Relaxed structures: Sn3Te4

Biaxial strain was applied to Sn3Te4 in the (0001) plane. Positive strain is tensile. The atoms and the rest of the lattice relaxed, so that the only stress is the imposed one.

Sn3Te4 (R-3m), relaxed in LDA (CP2K):
{"group": "R-3m", "cell": {"a": 4.172, "c": 43.032}, "sites": [["Sn", "3b", 0, 0, 0.5], ["Sn", "6c", 0, 0, 0.3583], ["Te", "6c", 0, 0, 0.0624], ["Te", "6c", 0, 0, 0.2066]]}

Sn3Te4 (R-3m), -0.75% biaxial strain in the (0001) plane, relaxed in r2SCAN+rVV10 (our DFT code):
{"group": "R-3m", "cell": {"a": 4.166, "c": 45.632}, "sites": [["Sn", "3b", 0, 0, 0.5], ["Sn", "6c", 0, 0, 0.3576], ["Te", "6c", 0, 0, 0.0599], ["Te", "6c", 0, 0, 0.2047]]}

Sn3Te4 (R-3m), -0.75% biaxial strain in the (0001) plane, relaxed in rVV10 (our DFT code):
{"group": "R-3m", "cell": {"a": 4.277, "c": 44.978}, "sites": [["Sn", "3b", 0, 0, 0.5], ["Sn", "6c", 0, 0, 0.3599], ["Te", "6c", 0, 0, 0.0633], ["Te", "6c", 0, 0, 0.2063]]}

Sn3Te4 (R-3m), -0.75% biaxial strain in the (0001) plane, relaxed in LDA (CP2K):
{"group": "R-3m", "cell": {"a": 4.141, "c": 43.447}, "sites": [["Sn", "3b", 0, 0, 0.5], ["Sn", "6c", 0, 0, 0.3582], ["Te", "6c", 0, 0, 0.0622], ["Te", "6c", 0, 0, 0.2065]]}

Sn3Te4 (R-3m), +0.75% biaxial strain in the (0001) plane, relaxed in r2SCAN+rVV10 (our DFT code):
{"group": "R-3m", "cell": {"a": 4.229, "c": 44.977}, "sites": [["Sn", "3b", 0, 0, 0.5], ["Sn", "6c", 0, 0, 0.3577], ["Te", "6c", 0, 0, 0.06], ["Te", "6c", 0, 0, 0.2048]]}

Sn3Te4 (R-3m), +0.75% biaxial strain in the (0001) plane, relaxed in rVV10 (our DFT code):
{"group": "R-3m", "cell": {"a": 4.342, "c": 44.18}, "sites": [["Sn", "3b", 0, 0, 0.5], ["Sn", "6c", 0, 0, 0.36], ["Te", "6c", 0, 0, 0.0635], ["Te", "6c", 0, 0, 0.2066]]}

Sn3Te4 (R-3m), +0.75% biaxial strain in the (0001) plane, relaxed in LDA (CP2K):
{"group": "R-3m", "cell": {"a": 4.204, "c": 42.591}, "sites": [["Sn", "3b", 0, 0, 0.5], ["Sn", "6c", 0, 0, 0.3584], ["Te", "6c", 0, 0, 0.0626], ["Te", "6c", 0, 0, 0.2068]]}

Sn3Te4 (R-3m), +1.5% biaxial strain in the (0001) plane, relaxed in r2SCAN+rVV10 (our DFT code):
{"group": "R-3m", "cell": {"a": 4.26, "c": 44.59}, "sites": [["Sn", "3b", 0, 0, 0.5], ["Sn", "6c", 0, 0, 0.3578], ["Te", "6c", 0, 0, 0.0601], ["Te", "6c", 0, 0, 0.2049]]}

Sn3Te4 (R-3m), +1.5% biaxial strain in the (0001) plane, relaxed in rVV10 (our DFT code):
{"group": "R-3m", "cell": {"a": 4.374, "c": 43.774}, "sites": [["Sn", "3b", 0, 0, 0.5], ["Sn", "6c", 0, 0, 0.3601], ["Te", "6c", 0, 0, 0.0637], ["Te", "6c", 0, 0, 0.2067]]}

Sn3Te4 (R-3m), +1.5% biaxial strain in the (0001) plane, relaxed in LDA (CP2K):
{"group": "R-3m", "cell": {"a": 4.235, "c": 42.158}, "sites": [["Sn", "3b", 0, 0, 0.5], ["Sn", "6c", 0, 0, 0.3585], ["Te", "6c", 0, 0, 0.0628], ["Te", "6c", 0, 0, 0.207]]}

Sn3Te4 (R-3m), +1.5% biaxial strain in the (0001) plane, other dimensions held, relaxed in r2SCAN+rVV10 (our DFT code):
{"group": "R-3m", "cell": {"a": 4.26, "c": 45.308}, "sites": [["Sn", "3b", 0, 0, 0.5], ["Sn", "6c", 0, 0, 0.3577], ["Te", "6c", 0, 0, 0.0595], ["Te", "6c", 0, 0, 0.2044]]}

Sn3Te4 (R-3m), +1.5% biaxial strain in the (0001) plane, other dimensions held, relaxed in rVV10 (our DFT code):
{"group": "R-3m", "cell": {"a": 4.374, "c": 44.589}, "sites": [["Sn", "3b", 0, 0, 0.5], ["Sn", "6c", 0, 0, 0.3602], ["Te", "6c", 0, 0, 0.0632], ["Te", "6c", 0, 0, 0.2061]]}

Sn3Te4 (R-3m), +1.5% biaxial strain in the (0001) plane, other dimensions held, relaxed in LDA (CP2K):
{"group": "R-3m", "cell": {"a": 4.235, "c": 43.025}, "sites": [["Sn", "3b", 0, 0, 0.5], ["Sn", "6c", 0, 0, 0.3584], ["Te", "6c", 0, 0, 0.0621], ["Te", "6c", 0, 0, 0.2063]]}
